Relaxed structures: GdCu2In

In GdCu2In, every Gd atom was replaced by Sc or Y. Each began in the structure of GdCu2In, and the atoms and the lattice relaxed within its symmetry.

GdCu2In (Fm-3m), spin-polarized, relaxed in LDA+U (our DFT code):
{"group": "Fm-3m", "cell": {"a": 6.497}, "sites": [["Cu", "8c", 0.25, 0.25, 0.25], ["Gd", "4a", 0, 0, 0], ["In", "4b", 0, 0, 0.5]]}

GdCu2In (Fm-3m), spin-polarized, relaxed in r2SCAN (our DFT code):
{"group": "Fm-3m", "cell": {"a": 6.634}, "sites": [["Cu", "8c", 0.25, 0.25, 0.25], ["Gd", "4a", 0, 0, 0], ["In", "4b", 0, 0, 0.5]]}

GdCu2In (Fm-3m), spin-polarized, relaxed in MS-PBEl (VASP):
{"group": "Fm-3m", "cell": {"a": 6.623}, "sites": [["Cu", "8c", 0.25, 0.25, 0.25], ["Gd", "4a", 0, 0, 0], ["In", "4b", 0, 0, 0.5]]}

GdCu2In (Fm-3m), spin-polarized, relaxed in HSE06 (our DFT code):
{"group": "Fm-3m", "cell": {"a": 6.692}, "sites": [["Cu", "8c", 0.25, 0.25, 0.25], ["Gd", "4a", 0, 0, 0], ["In", "4b", 0, 0, 0.5]]}

GdCu2In (Fm-3m), spin-polarized, relaxed in HSE12s (our DFT code):
{"group": "Fm-3m", "cell": {"a": 6.714}, "sites": [["Cu", "8c", 0.25, 0.25, 0.25], ["Gd", "4a", 0, 0, 0], ["In", "4b", 0, 0, 0.5]]}

ScCu2In (Fm-3m), relaxed in LDA+U (our DFT code):
{"group": "Fm-3m", "cell": {"a": 6.236}, "sites": [["Cu", "8c", 0.25, 0.25, 0.25], ["In", "4b", 0, 0, 0.5], ["Sc", "4a", 0, 0, 0]]}

ScCu2In (Fm-3m), relaxed in MS-PBEl (VASP):
{"group": "Fm-3m", "cell": {"a": 6.377}, "sites": [["Cu", "8c", 0.25, 0.25, 0.25], ["In", "4b", 0, 0, 0.5], ["Sc", "4a", 0, 0, 0]]}

ScCu2In (Fm-3m), relaxed in HSE12s (our DFT code):
{"group": "Fm-3m", "cell": {"a": 6.42}, "sites": [["Cu", "8c", 0.25, 0.25, 0.25], ["In", "4b", 0, 0, 0.5], ["Sc", "4a", 0, 0, 0]]}

YCu2In (Fm-3m), relaxed in LDA+U (our DFT code):
{"group": "Fm-3m", "cell": {"a": 6.459}, "sites": [["Cu", "8c", 0.25, 0.25, 0.25], ["In", "4b", 0, 0, 0.5], ["Y", "4a", 0, 0, 0]]}

YCu2In (Fm-3m), relaxed in MS-PBEl (VASP):
{"group": "Fm-3m", "cell": {"a": 6.603}, "sites": [["Cu", "8c", 0.25, 0.25, 0.25], ["In", "4b", 0, 0, 0.5], ["Y", "4a", 0, 0, 0]]}

YCu2In (Fm-3m), relaxed in HSE12s (our DFT code):
{"group": "Fm-3m", "cell": {"a": 6.655}, "sites": [["Cu", "8c", 0.25, 0.25, 0.25], ["In", "4b", 0, 0, 0.5], ["Y", "4a", 0, 0, 0]]}

ScCu2In (Fm-3m), held on the lattice of GdCu2In, relaxed in PBEsol (VASP):
{"group": "Fm-3m", "cell": {"a": 6.575}, "sites": [["Cu", "8c", 0.25, 0.25, 0.25], ["In", "4b", 0, 0, 0.5], ["Sc", "4a", 0, 0, 0]]}

ScCu2In (Fm-3m), held on the lattice of GdCu2In, relaxed in LDA+U (our DFT code):
{"group": "Fm-3m", "cell": {"a": 6.497}, "sites": [["Cu", "8c", 0.25, 0.25, 0.25], ["In", "4b", 0, 0, 0.5], ["Sc", "4a", 0, 0, 0]]}

ScCu2In (Fm-3m), held on the lattice of GdCu2In, relaxed in r2SCAN (our DFT code):
{"group": "Fm-3m", "cell": {"a": 6.634}, "sites": [["Cu", "8c", 0.25, 0.25, 0.25], ["In", "4b", 0, 0, 0.5], ["Sc", "4a", 0, 0, 0]]}

ScCu2In (Fm-3m), held on the lattice of GdCu2In, relaxed in MS-PBEl (VASP):
{"group": "Fm-3m", "cell": {"a": 6.624}, "sites": [["Cu", "8c", 0.25, 0.25, 0.25], ["In", "4b", 0, 0, 0.5], ["Sc", "4a", 0, 0, 0]]}

ScCu2In (Fm-3m), held on the lattice of GdCu2In, relaxed in HSE06 (our DFT code):
{"group": "Fm-3m", "cell": {"a": 6.691}, "sites": [["Cu", "8c", 0.25, 0.25, 0.25], ["In", "4b", 0, 0, 0.5], ["Sc", "4a", 0, 0, 0]]}

ScCu2In (Fm-3m), held on the lattice of GdCu2In, relaxed in HSE12s (our DFT code):
{"group": "Fm-3m", "cell": {"a": 6.713}, "sites": [["Cu", "8c", 0.25, 0.25, 0.25], ["In", "4b", 0, 0, 0.5], ["Sc", "4a", 0, 0, 0]]}
